Crystal record: Ba3SrGe2S8 (Pm)

Ba3SrGe2S8 was derived from Ba2GeSe4 (P21/m) by replacing 25% of the Ba by Sr in an ordered pattern, then replacing Se by S.

Method
Structure relaxed by r2SCAN in our DFT code. Also run on that structure: the hybrid HSE06 (VASP). Relaxed separately: PBEsol (our DFT code).

Computing times, on virtual CPUs of a shared AMD EPYC server
Method | k-points | One run
r2SCAN (our DFT code) | 4×4×3 | 2.2 min on 1 CPU
PBEsol (our DFT code) | 4×4×3 | 70 s on 1 CPU
r2SCAN+D3(BJ)-ATM (our DFT code) | 4×4×3 | 1.9 min on 1 CPU
B3LYP (our DFT code) | 2×2×2 | 92 s on 1 CPU
HSE06 (VASP) | 2×2×2 | not given
One run is the wall time to compute the 14-atom cell from scratch, at fixed geometry with those k-points, plus any analysis of its bands, orbitals and charges, which differs between methods.

The formation energy's elemental references include the S8 molecule.

Structure
data_Ba3SrGe2S8
_symmetry_space_group_name_H-M 'Pm'
_symmetry_Int_Tables_number 6
_cell_length_a 6.812
_cell_length_b 6.822
_cell_length_c 8.738
_cell_angle_alpha 90
_cell_angle_beta 108.67
_cell_angle_gamma 90
loop_
_atom_site_label
_atom_site_fract_x
_atom_site_fract_y
_atom_site_fract_z
Ge1 0.7848 0 0.2028
Ge2 0.2152 0.5 0.7973
S1 0.5802 0 0.3556
S2 0.407 0.5 0.6339
S3 0.6085 0 0.9417
S4 0.3761 0.5 0.061
S5 0.0012 0.2497 0.2622
S6 0.0068 0.2433 0.7408
Sr1 0.2211 0 0.0485
Ba1 0.7836 0.5 0.952
Ba2 0.2849 0 0.5741
Ba3 0.7226 0.5 0.4272

Stability
At 0 K, r2SCAN finds a vibration that is very soft or unstable.

Properties
Property | r2SCAN | HSE06 | PBEsol
Band gap (eV) | 2.93 | 3.60 | 2.29
Formation energy (eV/atom) | −1.722 | n/a | −1.515
Volume per atom (Å³) | 27.48 | n/a | 26.20
Harmonic-mean hole mass (m_e) | 0.70 | n/a | 0.56
Mean electronic permittivity | 4.56 | n/a | 5.29
Highest TO phonon at Γ (cm⁻¹) | 410 | n/a | 403

In r2SCAN the valence edge is mainly S p; the conduction edge is mainly S p and Ge s.